Crystal record: In4Ga4SbAs3Bi4 (R3m)

In4Ga4SbAs3Bi4 was built from Al2SbBi (R3m; itself made from AlSb by substitution) by replacing Al by In, then making a 4 + 4 superlattice of In and Ga (0001) planes ({111} on the underlying cubic axes), then replacing 75% of the Sb by As in an ordered pattern.

PBEsol: plane-wave DFT, gave the structure
PET-OMAD-S: machine-learned potential, relaxed for itself

Computing times, on virtual CPUs of a shared Intel Xeon (Granite Rapids) server
Method | k-points | One run
PBEsol | 4×4×4 | 4.5 min on 1 CPU
HSE06+D3(BJ)-ATM | 2×2×2 | 8.8 min on 2 CPUs
PET-OMAD-S | n/a | under 1 s on 1 CPU
One run is the wall time to compute the 16-atom cell from scratch, at fixed geometry with those k-points, plus any analysis of its bands, orbitals and charges, which differs between methods.

The density of states is a broadened average over interpolated bands, and can be 20% or more from the value at the Fermi level itself.

The crystal is trigonal, R3m (No. 160, hexagonal axes), with a = 4.458 Å, c = 86.127 Å. Its sites are Ga 3a (0, 0, 0.7507), 3a (0, 0, 0.4989), 3a (0, 0, 0.8742), 3a (0, 0, 0.1259); In 3a (0, 0, 0.2445), 3a (0, 0, 0.9984), 3a (0, 0, 0.3802), 3a (0, 0, 0.6262); As 3a (0, 0, 0.4106), 3a (0, 0, 0.9029), 3a (0, 0, 0.6568); Sb 3a (0, 0, 0.1567); Bi 3a (0, 0, 0.0324), 3a (0, 0, 0.5307), 3a (0, 0, 0.2785), 3a (0, 0, 0.7825).

At 0 K, PET-OMAD-S finds a vibration that is very soft or unstable.

Property | Method and value
Formation energy (eV/atom) | PBEsol gives 0.009, PET-OMAD-S gives −0.026
Volume per atom (Å³) | PBEsol gives 30.89, PET-OMAD-S gives 30.69
Density of states within 0.4 eV of E_F (states/eV per atom) | PBEsol gives 0.15

It has no band gap in PBEsol.